Crystal record: Zr4Mn2Ir4NiPtAl4 (I-42m)

This crystal was modelled from Hf2FeIr2NiAl2 (P-4m2) by replacing Fe by Mn, then replacing 50% of the Ni by Pt in an ordered pattern, then replacing Hf by Zr.

How was it computed?
We optimised the atoms and lattice with plane-wave r2SCAN in our DFT code, keeping the symmetry. We then ran the hybrid HSE06 (our DFT code) on the result. For comparison we relaxed it with PBEsol (our DFT code) and the machine-learned potential MACE-MPA-0.

Computing times, on virtual CPUs of a shared AMD EPYC server
Method | k-points | One run
r2SCAN (our DFT code) | 5×5×5 | 1.7 min on 1 CPU
r2SCAN (VASP) | 5×5×5 | not given
PBEsol (our DFT code) | 5×5×5 | 59 s on 1 CPU
r2SCAN (our DFT code, second run) | 5×5×5 | 68 s on 1 CPU
HSE06 (our DFT code) | 5×5×5 | 84 s on 8 CPUs
HSE03 (our DFT code) | 5×5×5 | 88 s on 8 CPUs
MACE-MPA-0 | n/a | under 1 s on 1 CPU
One run is the wall time to compute the 16-atom cell from scratch, at fixed geometry with those k-points, plus any analysis of its bands, orbitals and charges, which differs between methods.

The properties listed below are for a state with no moment on Mn or Ni. The formation energy's elemental references include antiferromagnetic fcc Mn. HSE06 tends to make a metal's bands too wide and its moments too large, so a GGA is often nearer to measurement. The density of states is a broadened average over interpolated bands, and can be 20% or more from the value at the Fermi level itself.

What does the calculation predict?
Method | Formation energy (eV/atom) | Volume per atom (Å³) | Bulk modulus (GPa) | Density of states within 0.4 eV of E_F (states/eV per atom)
r2SCAN | −0.771 | 15.27 | n/a | 0.43
HSE06 | n/a | n/a | n/a | 0.23
PBEsol | −0.736 | 15.02 | n/a | 0.51
MACE-MPA-0 | −0.711 | 15.79 | 169 | n/a

It has no band gap in r2SCAN. It has none in HSE06 or HSE03 either.

What is known of its stability?
At 0 K, MACE-MPA-0 finds no imaginary vibration in a supercell of 64 atoms.

Where are the atoms?
Tetragonal, I-42m (No. 121), with a = 6.219 Å, c = 12.634 Å
Al 8i (0.248, 0.248, 0.3702)
Mn 4d (0, 1/2, 1/4)
Pt 2a (0, 0, 0)
Ni 2b (0, 0, 1/2)
Zr 8i (0.256, 0.256, 0.1275)
Ir 4e (0, 0, 0.2471), 4c (0, 1/2, 0)